Relaxed structures: HfZr3Co4

One point defect at a time was put into HfZr3Co4: Hf-on-Co antisite (next to 6 Co, 2 Hf and 6 Zr); Hf vacancy. The perfect cell has 32 atoms. Its lattice was held, and the atoms relaxed.

HfZr3Co4 (Pmmm), relaxed in r2SCAN:
{"group": "Pmmm", "cell": {"a": 3.144, "b": 4.452, "c": 8.965}, "sites": [["Co", "1f", 0.5, 0.5, 0], ["Co", "1h", 0.5, 0.5, 0.5], ["Co", "2s", 0.5, 0, 0.2425], ["Hf", "1a", 0, 0, 0], ["Zr", "1c", 0, 0, 0.5], ["Zr", "2r", 0, 0.5, 0.2495]]}

HfZr3Co4 (Pmmm), relaxed in PBEsol:
{"group": "Pmmm", "cell": {"a": 3.124, "b": 4.415, "c": 8.882}, "sites": [["Co", "1f", 0.5, 0.5, 0], ["Co", "1h", 0.5, 0.5, 0.5], ["Co", "2s", 0.5, 0, 0.2437], ["Hf", "1a", 0, 0, 0], ["Zr", "1c", 0, 0, 0.5], ["Zr", "2r", 0, 0.5, 0.2496]]}

A neutral Hf vacancy in HfZr3Co4 (Pmmm), 32-atom cell, relaxed in r2SCAN:
{"group": "Fmmm", "cell": {"a": 8.903, "b": 12.575, "c": 17.93}, "sites": [["Co", "16k", 0.25, 0.12, 0.25], ["Co", "16m", 0, 0.1278, 0.1434], ["Co", "16m", 0, 0.13, 0.3793], ["Co", "16o", 0.2078, 0.1448, 0.5], ["Hf", "4b", 0, 0, 0.5], ["Hf", "8h", 0, 0.2053, 0], ["Zr", "8c", 0, 0.25, 0.25], ["Zr", "8i", 0, 0, 0.2621], ["Zr", "16j", 0.25, 0.25, 0.1238], ["Zr", "16n", 0.2214, 0, 0.1081]]}

A neutral Hf vacancy in HfZr3Co4 (Pmmm), 32-atom cell, relaxed in PBEsol:
{"group": "Fmmm", "cell": {"a": 8.83, "b": 12.496, "c": 17.763}, "sites": [["Co", "16k", 0.25, 0.1188, 0.25], ["Co", "16m", 0, 0.1261, 0.1437], ["Co", "16m", 0, 0.1321, 0.38], ["Co", "16o", 0.2045, 0.1468, 0.5], ["Hf", "4b", 0, 0, 0.5], ["Hf", "8h", 0, 0.1995, 0], ["Zr", "8c", 0, 0.25, 0.25], ["Zr", "8i", 0, 0, 0.2636], ["Zr", "16j", 0.25, 0.25, 0.1245], ["Zr", "16n", 0.222, 0, 0.1077]]}
